Relaxed structures: GaLuO3

In GaLuO3, one Lu atom in 6 (4-fold site) was replaced by In, Ce or Er. All runs used one cell of 30 atoms, in which the atoms and the lattice relaxed.

In substituting for Lu (4-fold site) in GaLuO3 (Cm), 1 in 6, relaxed in PBEsol:
30
Lattice="1.6689 -3.1673 -6.3066 -4.554 1.585 -6.0628 6.2213 4.7502 -0.2445" pbc="T T T"
O 2.675 1.59 -11.186
Ga -1.582 -0.009 -10.473
O 0.57 -0.004 -9.85
O 4.507 3.17 -9.383
O -1.693 1.577 -9.196
Lu 0.379 -1.581 -8.364
Lu 0.394 1.582 -8.373
O 2.35 1.6 -7.772
O 2.385 4.748 -7.77
In 3.606 0.001 -7.474
Lu 3.645 3.149 -7.424
Lu -2.578 1.605 -7.237
O 5.665 1.633 -7.11
O -0.601 0 -6.884
O -0.538 3.116 -6.888
O 3.512 -0.001 -5.462
O 3.408 3.174 -5.36
Ga 6.251 1.596 -5.272
O -2.756 1.579 -5.178
Ga 0.046 3.157 -5.052
Ga 0.015 -0.003 -5.043
O 1.024 -1.574 -4.879
O 1.019 1.567 -4.862
Ga 2.962 1.569 -4.381
Ga 2.952 4.775 -4.356
O 5.105 1.61 -3.759
O -1.117 -0.021 -3.512
O 2.83 3.169 -3.011
Lu 4.93 3.169 -2.218
O 0.679 1.573 -1.48
